Relaxed structures: SnGeSi10

In SnGeSi10, every Sn atom was replaced by C or Pb. Each began in the structure of SnGeSi10, and the atoms and the lattice relaxed within its symmetry.

CGeSi10 (Cm), relaxed in r2SCAN (VASP):
{"group": "Cm", "cell": {"a": 13.933, "b": 3.711, "c": 8.94, "beta": 106.25}, "sites": [["C", "2a", 0.239, 0.5, 0.9228], ["Ge", "2a", 0.3538, 0.5, 0.8126], ["Si", "2a", 0.0355, 0.5, 0.1342], ["Si", "2a", 0.0826, 0, 0.5996], ["Si", "2a", 0.1077, 0.5, 0.7667], ["Si", "2a", 0.136, 0, 0.1892], ["Si", "2a", 0.2004, 0, 0.4578], ["Si", "2a", 0.2536, 0, 0.0431], ["Si", "2a", 0.2971, 0.5, 0.5376], ["Si", "2a", 0.4059, 0, 0.2502], ["Si", "2a", 0.4235, 0.5, 0.4148], ["Si", "2a", 0.4649, 0, 0.8713]]}

CGeSi10 (Cm), relaxed in PBEsol (VASP):
{"group": "Cm", "cell": {"a": 13.902, "b": 3.702, "c": 8.923, "beta": 106.24}, "sites": [["C", "2a", 0.2396, 0.5, 0.9237], ["Ge", "2a", 0.3531, 0.5, 0.8139], ["Si", "2a", 0.0354, 0.5, 0.1356], ["Si", "2a", 0.0827, 0, 0.5999], ["Si", "2a", 0.1086, 0.5, 0.7681], ["Si", "2a", 0.1369, 0, 0.1873], ["Si", "2a", 0.1998, 0, 0.4564], ["Si", "2a", 0.2536, 0, 0.0394], ["Si", "2a", 0.297, 0.5, 0.5388], ["Si", "2a", 0.4046, 0, 0.2499], ["Si", "2a", 0.4234, 0.5, 0.4154], ["Si", "2a", 0.4653, 0, 0.8716]]}

PbGeSi10 (Cm), relaxed in r2SCAN (VASP):
{"group": "Cm", "cell": {"a": 14.619, "b": 3.916, "c": 9.427, "beta": 106.09}, "sites": [["Ge", "2a", 0.3777, 0.5, 0.7872], ["Pb", "2a", 0.2437, 0.5, 0.9257], ["Si", "2a", 0.0329, 0.5, 0.132], ["Si", "2a", 0.0739, 0, 0.5849], ["Si", "2a", 0.081, 0.5, 0.7273], ["Si", "2a", 0.1278, 0, 0.2094], ["Si", "2a", 0.2003, 0, 0.4677], ["Si", "2a", 0.2568, 0, 0.1057], ["Si", "2a", 0.2986, 0.5, 0.5258], ["Si", "2a", 0.4114, 0, 0.2604], ["Si", "2a", 0.4247, 0.5, 0.4066], ["Si", "2a", 0.4711, 0, 0.8673]]}

PbGeSi10 (Cm), relaxed in PBEsol (VASP):
{"group": "Cm", "cell": {"a": 14.585, "b": 3.909, "c": 9.415, "beta": 106.07}, "sites": [["Ge", "2a", 0.3779, 0.5, 0.7861], ["Pb", "2a", 0.244, 0.5, 0.9255], ["Si", "2a", 0.0326, 0.5, 0.1318], ["Si", "2a", 0.0741, 0, 0.5851], ["Si", "2a", 0.081, 0.5, 0.7273], ["Si", "2a", 0.1272, 0, 0.2101], ["Si", "2a", 0.2004, 0, 0.4681], ["Si", "2a", 0.2565, 0, 0.1067], ["Si", "2a", 0.2986, 0.5, 0.5248], ["Si", "2a", 0.4116, 0, 0.2604], ["Si", "2a", 0.425, 0.5, 0.4065], ["Si", "2a", 0.4711, 0, 0.8677]]}
